Relaxed structures: Cu2TlSe2

Films of Cu2TlSe2 with (100) faces were cut to different thicknesses. Each has the bulk's composition, and bare surfaces. Indices refer to the conventional cell of the ordered crystal (I4/mmm). The in-plane lattice was held at the bulk's, and all atoms relaxed.

The (100) surface of Cu2TlSe2 (I4/mmm), 3.8 Å film, relaxed in PBEsol:
10
Lattice="14.1359 0 0 0 3.7781 0 0 0 14.8895" pbc="T T F"
Tl 7.068 1.889 6.106
Se 1.743 1.889 6.827
Se 12.393 1.889 6.827
Cu 2.877 0 7.348
Cu 11.259 0 7.348
Cu 4.191 1.889 7.542
Cu 9.944 1.889 7.542
Se 5.325 0 8.062
Se 8.811 0 8.062
Tl 0 0 8.784

The (100) surface of Cu2TlSe2 (I4/mmm), 5.7 Å film, relaxed in PBEsol:
15
Lattice="14.1359 0 0 0 3.7781 0 0 0 16.7791" pbc="T T F"
Se 2.312 1.889 6.113
Se 11.824 1.889 6.113
Tl 7.068 1.889 6.564
Cu 3.399 0 7.019
Cu 10.737 0 7.019
Tl 0 0 8.39
Se 5.304 0 8.39
Se 8.832 0 8.39
Cu 2.306 1.889 8.39
Cu 11.83 1.889 8.39
Cu 3.399 0 9.76
Cu 10.737 0 9.76
Tl 7.068 1.889 10.215
Se 2.312 1.889 10.666
Se 11.824 1.889 10.666

The (100) surface of Cu2TlSe2 (I4/mmm), 7.6 Å film, relaxed in PBEsol:
20
Lattice="14.1359 0 0 0 3.7781 0 0 0 18.6686" pbc="T T F"
Se 2.081 1.889 6.257
Se 12.055 1.889 6.257
Cu 3.252 0 6.836
Cu 10.884 0 6.836
Tl 7.068 1.889 6.864
Tl 0 0 7.865
Se 5.071 0 8.359
Se 9.065 0 8.359
Cu 3.499 1.889 8.366
Cu 10.637 1.889 8.366
Cu 3.569 0 10.303
Cu 10.567 0 10.303
Se 1.997 1.889 10.309
Se 12.139 1.889 10.309
Tl 7.068 1.889 10.804
Tl 0 0 11.804
Cu 3.816 1.889 11.832
Cu 10.319 1.889 11.832
Se 4.987 0 12.412
Se 9.149 0 12.412
